Orthorhombic BiGaPAs from first principles

This crystal was derived from InAlPAs (Pmm2; itself made from In2PAs by substitution) by replacing In by Lu, then replacing Al by Ga, then replacing Lu by Bi.

How was it computed?
PBEsol: plane-wave DFT (VASP), gave the structure
PET-MAD-S 1.6: machine-learned potential, relaxed for itself

Computing times, on virtual CPUs of a shared server
Method | k-points | One run
PBEsol (VASP) | 9×9×6 | not given
r2SCAN (GPAW) | 9×9×6 | 94 s on 8 CPUs
HSE06 (VASP) | 5×5×3 | not given
PET-MAD-S 1.6 | n/a | 1.1 s on 1 CPU
One run is the wall time to compute the 4-atom cell from scratch, at fixed geometry with those k-points, plus any analysis of its bands, orbitals and charges, which differs between methods.

A machine-learned potential finds that this structure, once disturbed, distorts and gains at least 100 meV per atom. The density of states is a broadened average over interpolated bands, and can be 20% or more from the value at the Fermi level itself. The formation energy's elemental references include orthorhombic P. The Fermi velocity is from interpolated bands, which at times puts it 10 to 20% too low.

Where are the atoms?
data_BiGaPAs
_symmetry_space_group_name_H-M 'Pmm2'
_symmetry_Int_Tables_number 25
_cell_length_a 4.002
_cell_length_b 4.216
_cell_length_c 6.426
_cell_angle_alpha 90
_cell_angle_beta 90
_cell_angle_gamma 90
loop_
_atom_site_label
_atom_site_fract_x
_atom_site_fract_y
_atom_site_fract_z
Ga1 0.5 0 0.7411
P1 0 0 0.5436
As1 0.5 0.5 0.9497
Bi1 0 0.5 0.2656

What does the calculation predict?
Property | Method and value
Formation energy (eV/atom) | PBEsol gives 0.106, PET-MAD-S 1.6 gives 0.056
Volume per atom (Å³) | PBEsol gives 27.11, PET-MAD-S 1.6 gives 27.62
Density of states at E_F (states/eV per atom) | PBEsol gives 0.29
Highest phonon at Γ (cm⁻¹) | PBEsol gives 312, PET-MAD-S 1.6 gives 291
Mean Fermi velocity (10⁵ m/s) | PBEsol gives 5.2

It has no band gap in PBEsol.

What is known of its stability?
At 0 K, PBEsol finds it unstable against strain. In PBEsol it is unstable against its elements.